Relaxed structures: HfSiO4

In HfSiO4, every Si atom was replaced by Ge or Sn. Each began in the structure of HfSiO4, and the atoms and the lattice relaxed within its symmetry.

HfSnO4 (I41/amd), relaxed in r2SCAN:
{"group": "I4_1/amd", "origin": 2, "cell": {"a": 6.759, "c": 6.822}, "sites": [["Hf", "4b", 0, 0.25, 0.375], ["O", "16h", 0, 0.0582, 0.6648], ["Sn", "4a", 0, 0.25, 0.875]]}

HfGeO4 (I41/amd), held on the lattice of HfSiO4, relaxed in r2SCAN:
{"group": "I4_1/amd", "origin": 2, "cell": {"a": 6.582, "c": 5.972}, "sites": [["Ge", "4a", 0, 0.25, 0.875], ["Hf", "4b", 0, 0.25, 0.375], ["O", "16h", 0, 0.0599, 0.6818]]}

HfGeO4 (I41/amd), held on the lattice of HfSiO4, relaxed in PBEsol:
{"group": "I4_1/amd", "origin": 2, "cell": {"a": 6.582, "c": 5.966}, "sites": [["Ge", "4a", 0, 0.25, 0.875], ["Hf", "4b", 0, 0.25, 0.375], ["O", "16h", 0, 0.0601, 0.6796]]}
